Relaxed structures: CeCoSb2

Films of CeCoSb2 with (100) faces were cut to different thicknesses. Each has the bulk's composition, and bare surfaces. The in-plane lattice was held at the bulk's, and all atoms relaxed.

The (100) surface of CeCoSb2 (P4/nmm), 4.3 Å film, spin-polarized, relaxed in PBEsol:
8
Lattice="4.3143 0 0 0 9.376 0 0 0 15.1571" pbc="T T F"
Sb 0 0.978 5.854
Sb 2.157 4.807 6.609
Co 2.157 0.212 6.942
Ce 0 7.344 7.155
Ce 2.157 2.032 8.002
Co 0 9.164 8.215
Sb 0 4.569 8.549
Sb 2.157 8.398 9.303

The (100) surface of CeCoSb2 (P4/nmm), 6.5 Å film, spin-polarized, relaxed in PBEsol:
12
Lattice="4.3143 0 0 0 9.376 0 0 0 17.3143" pbc="T T F"
Sb 0 1.185 6.448
Sb 2.157 4.852 6.488
Ce 0 7.295 6.48
Co 2.157 0.101 7.022
Ce 2.157 2.224 8.657
Sb 0 4.779 8.657
Sb 2.157 7.668 8.657
Co 0 9.202 8.657
Co 2.157 0.101 10.292
Sb 2.157 4.852 10.826
Ce 0 7.295 10.834
Sb 0 1.185 10.867
